Relaxed structures: BaFCl

Hydrostatic pressure was applied to BaFCl. The atoms and the lattice relaxed at each pressure.

BaFCl (P4/nmm), at 1.5 GPa, relaxed in PBEsol (Quantum ESPRESSO):
{"group": "P4/nmm", "origin": 2, "cell": {"a": 4.315, "c": 7.122}, "sites": [["Ba", "2c", 0.25, 0.25, 0.7923], ["Cl", "2c", 0.25, 0.25, 0.3525], ["F", "2a", 0.25, 0.75, 0]]}

BaFCl (P4/nmm), at 1.5 GPa, relaxed in LDA (GPAW):
{"group": "P4/nmm", "origin": 2, "cell": {"a": 4.261, "c": 7.005}, "sites": [["Ba", "2c", 0.25, 0.25, 0.7921], ["Cl", "2c", 0.25, 0.25, 0.3512], ["F", "2a", 0.25, 0.75, 0]]}

BaFCl (P4/nmm), at 3 GPa, relaxed in PBEsol (Quantum ESPRESSO):
{"group": "P4/nmm", "origin": 2, "cell": {"a": 4.277, "c": 7.065}, "sites": [["Ba", "2c", 0.25, 0.25, 0.7909], ["Cl", "2c", 0.25, 0.25, 0.3527], ["F", "2a", 0.25, 0.75, 0]]}

BaFCl (P4/nmm), at 3 GPa, relaxed in LDA (GPAW):
{"group": "P4/nmm", "origin": 2, "cell": {"a": 4.228, "c": 6.956}, "sites": [["Ba", "2c", 0.25, 0.25, 0.7909], ["Cl", "2c", 0.25, 0.25, 0.3512], ["F", "2a", 0.25, 0.75, 0]]}

BaFCl (P4/nmm), at 6 GPa, relaxed in PBEsol (Quantum ESPRESSO):
{"group": "P4/nmm", "origin": 2, "cell": {"a": 4.214, "c": 6.97}, "sites": [["Ba", "2c", 0.25, 0.25, 0.7887], ["Cl", "2c", 0.25, 0.25, 0.3526], ["F", "2a", 0.25, 0.75, 0]]}

BaFCl (P4/nmm), at 6 GPa, relaxed in LDA (GPAW):
{"group": "P4/nmm", "origin": 2, "cell": {"a": 4.173, "c": 6.87}, "sites": [["Ba", "2c", 0.25, 0.25, 0.7889], ["Cl", "2c", 0.25, 0.25, 0.3511], ["F", "2a", 0.25, 0.75, 0]]}
